Relaxed structures: Ba2O

In Ba2O, every O atom was replaced by C, N or S. Each began in the structure of Ba2O, and the atoms and the lattice relaxed within its symmetry.

Ba2O (P4/nmm), relaxed in vdW-DF2 (VASP):
{"group": "P4/nmm", "origin": 2, "cell": {"a": 5.283, "c": 9.134}, "sites": [["Ba", "2a", 0.25, 0.75, 0], ["Ba", "2c", 0.25, 0.25, 0.6381], ["O", "2c", 0.25, 0.25, 0.9136]]}

Ba2O (P4/nmm), relaxed in PBEsol+D3(BJ) (VASP):
{"group": "P4/nmm", "origin": 2, "cell": {"a": 5.031, "c": 8.685}, "sites": [["Ba", "2a", 0.25, 0.75, 0], ["Ba", "2c", 0.25, 0.25, 0.6307], ["O", "2c", 0.25, 0.25, 0.9076]]}

Ba2O (P4/nmm), relaxed in HSE06 (our DFT code):
{"group": "P4/nmm", "origin": 2, "cell": {"a": 5.102, "c": 9.63}, "sites": [["Ba", "2a", 0.25, 0.75, 0], ["Ba", "2c", 0.25, 0.25, 0.6584], ["O", "2c", 0.25, 0.25, 0.9116]]}

Ba2C (P4/nmm), relaxed in PBEsol (our DFT code) (doubtful):
{"group": "P4/nmm", "origin": 2, "cell": {"a": 5.134, "c": 10.233}, "sites": [["Ba", "2a", 0.25, 0.75, 0], ["Ba", "2c", 0.25, 0.25, 0.6525], ["C", "2c", 0.25, 0.25, 0.8909]]}

Ba2C (P4/nmm), relaxed in vdW-DF2 (VASP):
{"group": "P4/nmm", "origin": 2, "cell": {"a": 5.422, "c": 10.178}, "sites": [["Ba", "2a", 0.25, 0.75, 0], ["Ba", "2c", 0.25, 0.25, 0.6413], ["C", "2c", 0.25, 0.25, 0.8894]]}

Ba2C (P4/nmm), relaxed in PBEsol+D3(BJ) (VASP):
{"group": "P4/nmm", "origin": 2, "cell": {"a": 5.059, "c": 9.954}, "sites": [["Ba", "2a", 0.25, 0.75, 0], ["Ba", "2c", 0.25, 0.25, 0.644], ["C", "2c", 0.25, 0.25, 0.8876]]}

Ba2C (P4/nmm), relaxed in r2SCAN (our DFT code):
{"group": "P4/nmm", "origin": 2, "cell": {"a": 5.254, "c": 10.455}, "sites": [["Ba", "2a", 0.25, 0.75, 0], ["Ba", "2c", 0.25, 0.25, 0.6569], ["C", "2c", 0.25, 0.25, 0.8887]]}

Ba2C (P4/nmm), relaxed in HSE06 (our DFT code):
{"group": "P4/nmm", "origin": 2, "cell": {"a": 5.348, "c": 10.187}, "sites": [["Ba", "2a", 0.25, 0.75, 0], ["Ba", "2c", 0.25, 0.25, 0.6568], ["C", "2c", 0.25, 0.25, 0.8865]]}

Ba2N (P4/nmm), unstable to distortion according to a learned potential, relaxed in vdW-DF2 (VASP):
{"group": "P4/nmm", "origin": 2, "cell": {"a": 5.275, "c": 10.038}, "sites": [["Ba", "2a", 0.25, 0.75, 0], ["Ba", "2c", 0.25, 0.25, 0.6545], ["N", "2c", 0.25, 0.25, 0.8908]]}

Ba2N (P4/nmm), unstable to distortion according to a learned potential, relaxed in PBEsol+D3(BJ) (VASP):
{"group": "P4/nmm", "origin": 2, "cell": {"a": 4.981, "c": 9.679}, "sites": [["Ba", "2a", 0.25, 0.75, 0], ["Ba", "2c", 0.25, 0.25, 0.6514], ["N", "2c", 0.25, 0.25, 0.8864]]}

Ba2N (P4/nmm), unstable to distortion according to a learned potential, relaxed in HSE06 (our DFT code):
{"group": "P4/nmm", "origin": 2, "cell": {"a": 5.114, "c": 10.41}, "sites": [["Ba", "2a", 0.25, 0.75, 0], ["Ba", "2c", 0.25, 0.25, 0.6735], ["N", "2c", 0.25, 0.25, 0.8936]]}

Ba2N (P4/nmm), held on the lattice of Ba2O, relaxed in vdW-DF2 (VASP):
{"group": "P4/nmm", "origin": 2, "cell": {"a": 5.283, "c": 9.137}, "sites": [["Ba", "2a", 0.25, 0.75, 0], ["Ba", "2c", 0.25, 0.25, 0.6302], ["N", "2c", 0.25, 0.25, 0.887]]}

Ba2N (P4/nmm), held on the lattice of Ba2O, relaxed in PBEsol+D3(BJ) (VASP):
{"group": "P4/nmm", "origin": 2, "cell": {"a": 5.031, "c": 8.688}, "sites": [["Ba", "2a", 0.25, 0.75, 0], ["Ba", "2c", 0.25, 0.25, 0.6238], ["N", "2c", 0.25, 0.25, 0.8827]]}

Ba2N (P4/nmm), held on the lattice of Ba2O, relaxed in HSE06 (our DFT code):
{"group": "P4/nmm", "origin": 2, "cell": {"a": 5.102, "c": 9.628}, "sites": [["Ba", "2a", 0.25, 0.75, 0], ["Ba", "2c", 0.25, 0.25, 0.6543], ["N", "2c", 0.25, 0.25, 0.8896]]}
